Relaxed structures: PtPd3Ge4

Shear strain was applied to PtPd3Ge4 between [100] and [010]. The strain is the decrease of the right angle between them, in hundredths of a radian. Indices refer to the conventional cell of the ordered crystal (Pm). Only the atoms relaxed in the strained cells.

PtPd3Ge4 (Pm), +1.12% shear strain between [100] and [010], relaxed in r2SCAN (VASP):
8
Lattice="5.7545 0.0321 -0.0005 -0.0204 -3.6234 0 0.0048 0 -6.2267" pbc="T T T"
Ge 1.815 -1.798 -5.716
Pd 0.02 -0.001 -5.046
Pt 2.889 0.016 -4.306
Ge 4.659 -1.786 -3.624
Ge 1.07 0.005 -2.613
Pd 2.856 -1.796 -1.903
Pd 5.736 -1.778 -1.197
Ge 3.952 0.019 -0.503

PtPd3Ge4 (Pm), +1.12% shear strain between [100] and [010], relaxed in PBEsol (Quantum ESPRESSO):
8
Lattice="5.7186 0.032 0.0001 -0.0202 -3.6078 0 0.0041 0 -6.1636" pbc="T T T"
Ge 1.808 -1.79 -5.652
Pd 0.013 -3.607 -5.006
Pt 2.863 -3.591 -4.249
Ge 4.645 -1.777 -3.595
Ge 1.055 0.004 -2.572
Pd 2.824 -1.789 -1.9
Pd 5.684 -1.772 -1.17
Ge 3.919 0.019 -0.51

PtPd3Ge4 (Pm), +2.25% shear strain between [100] and [010], relaxed in r2SCAN (VASP):
8
Lattice="5.7545 0.0645 -0.0005 -0.0409 -3.6234 0 0.0048 0 -6.2267" pbc="T T T"
Ge 1.805 -1.784 -5.717
Pd 0.019 -0.002 -5.046
Pt 2.888 0.032 -4.305
Ge 4.649 -1.759 -3.624
Ge 1.07 0.011 -2.614
Pd 2.846 -1.781 -1.903
Pd 5.727 -1.744 -1.197
Ge 3.951 0.038 -0.503

PtPd3Ge4 (Pm), +2.25% shear strain between [100] and [010], relaxed in PBEsol (Quantum ESPRESSO):
8
Lattice="5.7186 0.0643 0.0001 -0.0406 -3.6078 0 0.0041 0 -6.1636" pbc="T T T"
Ge 1.798 -1.776 -5.653
Pd -0.008 -3.607 -5.006
Pt 2.842 -3.574 -4.249
Ge 4.635 -1.75 -3.594
Ge 1.054 0.009 -2.573
Pd 2.814 -1.775 -1.901
Pd 5.675 -1.74 -1.169
Ge 3.918 0.038 -0.51

PtPd3Ge4 (Pm), +3.38% shear strain between [100] and [010], relaxed in r2SCAN (VASP):
8
Lattice="5.7545 0.097 -0.0005 -0.0614 -3.6234 0 0.0048 0.0001 -6.2267" pbc="T T T"
Ge 1.796 -1.77 -5.717
Pd 0.018 -0.002 -5.047
Pt 2.887 0.049 -4.305
Ge 4.64 -1.733 -3.623
Ge 1.069 0.016 -2.615
Pd 2.837 -1.765 -1.903
Pd 5.718 -1.71 -1.197
Ge 3.95 0.058 -0.502

PtPd3Ge4 (Pm), +3.38% shear strain between [100] and [010], relaxed in PBEsol (Quantum ESPRESSO):
8
Lattice="5.7186 0.0965 0.0001 -0.061 -3.6078 0 0.0041 0.0001 -6.1636" pbc="T T T"
Ge 1.789 -1.762 -5.654
Pd -0.03 -3.606 -5.007
Pt 2.821 -3.557 -4.248
Ge 4.626 -1.722 -3.593
Ge 1.053 0.013 -2.574
Pd 2.805 -1.76 -1.901
Pd 5.666 -1.707 -1.169
Ge 3.917 0.057 -0.509
